Crystal record: Mn5SeTe4 (I-4m2)

This crystal was derived from Cd5SeTe4 (I-4m2; itself made from CdTe by substitution) by replacing Cd by Mn.

Structure relaxed by HSE06 in our DFT code. Also run on that structure: TM (VASP). Relaxed separately: r2SCAN (our DFT code) and the machine-learned potential MACE-MPA-0.

Computing times, on virtual CPUs of a shared AMD EPYC server
Method | k-points | One run
HSE06 (our DFT code) | 4×4×4 | 1.9 min on 8 CPUs
r2SCAN (our DFT code) | 7×7×7 | 3.6 min on 2 CPUs
TM (VASP) | 7×7×7 | not given
r2SCAN (our DFT code, second run) | 7×7×7 | 89 s on 2 CPUs
MACE-MPA-0 | n/a | under 1 s on 1 CPU
PBEsol+DMFT (w2dynamics) | 8×8×8 | not given
One run is the wall time to compute the 10-atom cell from scratch, at fixed geometry with those k-points, plus any analysis of its bands, orbitals and charges, which differs between methods. Semilocal runs correct the energies, forces and stresses of HSE06 (our DFT code) for a coarse k-mesh, and a single run's time leaves them out. DMFT's k-points and times are for primitive cells, which can have fewer atoms, and one run covers its bands and all the iterations of its loop.

Spin-orbit coupling is left out of the properties listed below, though the crystal holds Te. The formation energy's elemental references include antiferromagnetic fcc Mn. TM is Tao and Mo's meta-GGA, which comes from an expansion of the density matrix. TM typically makes a semiconductor's gap 1.0 eV too narrow. The HSE06 k-mesh is coarse, which can put its gap about 0.05 eV off. Bulk Mn5SeTe4 was computed with parallel spins. At its relaxed geometry under PBEsol, the lower of two antiparallel starts ends about 225 meV per magnetic atom lower, so the moment, gap and stability given are not the ground state's.

The crystal is tetragonal (I-4m2). Its primitive cell in POSCAR format:
Mn5SeTe4
1.0
0 -4.4805 0
-4.4805 0 0
2.2403 -2.2403 -15.7546
Se Mn Te
1 5 4
Direct
0.75 0.75 0.5
0.6036 0.3964 0.7927
0 0 0
0.3964 0.6036 0.2073
0.7929 0.2071 0.4142
0.2071 0.7929 0.5858
0.9482 0.5518 0.1036
0.3447 0.1553 0.3107
0.1553 0.3447 0.6893
0.5518 0.9482 0.8964

Property | HSE06 | r2SCAN | MACE-MPA-0 | TM
Band gap (eV) | 1.65 | 0.63 | n/a | 0.12
Formation energy (eV/atom) | −0.764 | −0.611 | −0.188 | n/a
Spin moment per atom (μB) | 2.50 | 2.50 | n/a | 2.50
Volume per atom (Å³) | 31.63 | 31.05 | 31.66 | n/a
Bulk modulus (GPa) | 43 | 45 | 39 | n/a
Shear modulus (GPa) | 13 | 13 | 13 | n/a

PBEsol in our DFT code disagrees on the formation energy, giving 0.103 eV/atom. Dynamical mean-field theory (PBEsol+DMFT in w2dynamics; U = 6 eV and J = 0.76 eV on Mn d; a static U of 3 eV on Se p and 2 eV on Te p) describes the paramagnet at 600 K. Such results depend on U and J, and a gap is typically 0.6 eV off. The paramagnet is an insulator, whose gap is set by a wide band with few states. It has a gap of about 2.2 eV and unscreened d moments of up to 4.8 μB.

At 0 K, PBEsol in our DFT code finds no imaginary vibration at the zone centre.